Tetragonal KNaLiAsS4 from first principles

This crystal was modelled from KNa2AsS4 (I-42m) by replacing 50% of the Na by Li in an ordered pattern.

How was it computed?
The geometry is from HSE06 (420 eV cutoff) under symmetry constraints. Values from r2SCAN, the machine-learned potential PET-MAD-S 1.6 and r2SCAN+rVV10 follow a separate relaxation.

Computing times, on virtual CPUs of a shared Intel Xeon server
Method | k-points | One run
HSE06 | 5×5×5 | 2.7 min on 2 CPUs
r2SCAN | 5×5×5 | 1.9 min on 1 CPU
r2SCAN+rVV10 | 5×5×5 | 89 s on 1 CPU
r2SCANh | 3×3×3 | 2.3 min on 1 CPU
PET-MAD-S 1.6 | n/a | 1.1 s on 1 CPU
One run is the wall time to compute the 8-atom cell from scratch, at fixed geometry with those k-points, plus any analysis of its bands, orbitals and charges, which differs between methods. Semilocal runs correct the energies, forces and stresses of r2SCANh for a coarse k-mesh, and a single run's time leaves them out.

The formation energy's elemental references include the S8 molecule.

Where are the atoms?
The crystal is tetragonal, I-4 (No. 82), with a = 6.823 Å, c = 8.318 Å. Its sites are Li 2c (0, 1/2, 1/4); Na 2d (1/2, 0, 1/4); S 8g (0.165, 0.204, 0.353); K 2a (0, 0, 0); As 2b (0, 0, 1/2). K has 8 S at 3.29 to 3.44 Å; Na has 4 S at 2.81 Å; Li has 4 S at 2.47 Å.

What does the calculation predict?
Property | HSE06 | r2SCAN | PET-MAD-S 1.6 | r2SCAN+rVV10
Band gap (eV) | 3.28 | 2.41 | n/a | 2.34
Formation energy (eV/atom) | −0.944 | −1.016 | −1.022 | −1.053
Volume per atom (Å³) | 24.20 | 23.89 | 23.87 | 23.33
Bulk modulus (GPa) | n/a | n/a | 28 | n/a
Harmonic-mean electron mass (m_e) | n/a | 0.842 | n/a | 0.795
Harmonic-mean hole mass (m_e) | n/a | 1.86 | n/a | 1.76
Shear modulus (GPa) | n/a | n/a | 14 | n/a

In HSE06 the gap is direct.

What is known of its stability?
At 0 K, HSE06 finds no imaginary vibration at the zone centre. Its HSE06 energy of mixing from KNa2AsS4 and KLi2AsS4 in the I-42m structure is −9 meV/atom.